Relaxed structures: Ti3In

The amount of As in Ti3In was varied, by putting it in place of one In atom in cells of 24 and 16 atoms. In each cell the atoms and the lattice relaxed.

As substituting for In in Ti3In (P63/mmc), 16.7% As, relaxed in r2SCAN (VASP):
{"group": "R32", "cell": {"a": 10.139, "c": 14.235}, "sites": [["As", "3b", 0, 0, 0.5], ["In", "6c", 0, 0, 0.1661], ["In", "9d", 0, 0.332, 0], ["Ti", "9d", 0, 0.8288, 0], ["Ti", "9e", 0, 0.5017, 0.5], ["Ti", "18f", 0.0009, 0.837, 0.3365], ["Ti", "18f", 0.0071, 0.5046, 0.166]]}

As substituting for In in Ti3In (P63/mmc), 16.7% As, relaxed in PBEsol (VASP):
{"group": "R32", "cell": {"a": 10.024, "c": 14.097}, "sites": [["As", "3a", 0, 0, 0], ["In", "6c", 0, 0, 0.3342], ["In", "9e", 0, 0.3317, 0.5], ["Ti", "9d", 0, 0.5031, 0], ["Ti", "9e", 0, 0.827, 0.5], ["Ti", "18f", 0.0008, 0.8368, 0.8367], ["Ti", "18f", 0.008, 0.5058, 0.6659]]}

As substituting for In in Ti3In (P63/mmc), 25% As, relaxed in r2SCAN (VASP):
{"group": "P-6m2", "cell": {"a": 5.835, "c": 9.449}, "sites": [["As", "1a", 0, 0, 0], ["In", "1b", 0, 0, 0.5], ["In", "2h", "1/3", "2/3", 0.2514], ["Ti", "3j", 0.501, 0.002, 0], ["Ti", "3k", 0.5018, 0.0036, 0.5], ["Ti", "6n", 0.3303, 0.1652, 0.2431]]}

As substituting for In in Ti3In (P63/mmc), 25% As, relaxed in PBEsol (VASP):
{"group": "P-6m2", "cell": {"a": 5.771, "c": 9.357}, "sites": [["As", "1a", 0, 0, 0], ["In", "1b", 0, 0, 0.5], ["In", "2h", "1/3", "2/3", 0.2515], ["Ti", "3j", 0.5018, 0.0037, 0], ["Ti", "3k", 0.5026, 0.0052, 0.5], ["Ti", "6n", 0.3312, 0.1656, 0.2427]]}
